Relaxed structures: NbSi3C2Ge2

Hydrostatic pressure was applied to NbSi3C2Ge2. The atoms and the lattice relaxed at each pressure.

NbSi3C2Ge2 (Amm2), at 2.5 GPa, relaxed in PBEsol (Quantum ESPRESSO):
{"group": "Amm2", "cell": {"a": 3.649, "b": 6.077, "c": 11.028}, "sites": [["C", "2b", 0.5, 0, 0.0002], ["C", "2b", 0.5, 0, 0.4998], ["Ge", "4d", 0, 0.2407, 0.7342], ["Nb", "2a", 0, 0, 0.4154], ["Si", "2a", 0, 0, 0.9236], ["Si", "4e", 0.5, 0.2459, 0.5962]]}

NbSi3C2Ge2 (Amm2), at 5 GPa, relaxed in PBEsol (Quantum ESPRESSO):
{"group": "Amm2", "cell": {"a": 3.628, "b": 6.035, "c": 10.973}, "sites": [["C", "2b", 0.5, 0, 0.4997], ["C", "2b", 0.5, 0, 0.9998], ["Ge", "4d", 0, 0.2394, 0.7343], ["Nb", "2a", 0, 0, 0.4151], ["Si", "2a", 0, 0, 0.9238], ["Si", "4e", 0.5, 0.246, 0.5965]]}

NbSi3C2Ge2 (Amm2), at 10 GPa, relaxed in PBEsol (Quantum ESPRESSO):
{"group": "Amm2", "cell": {"a": 3.59, "b": 5.959, "c": 10.876}, "sites": [["C", "2b", 0.5, 0, 0.4995], ["C", "2b", 0.5, 0, 0.999], ["Ge", "4d", 0, 0.2372, 0.7344], ["Nb", "2a", 0, 0, 0.4147], ["Si", "2a", 0, 0, 0.924], ["Si", "4e", 0.5, 0.2463, 0.597]]}
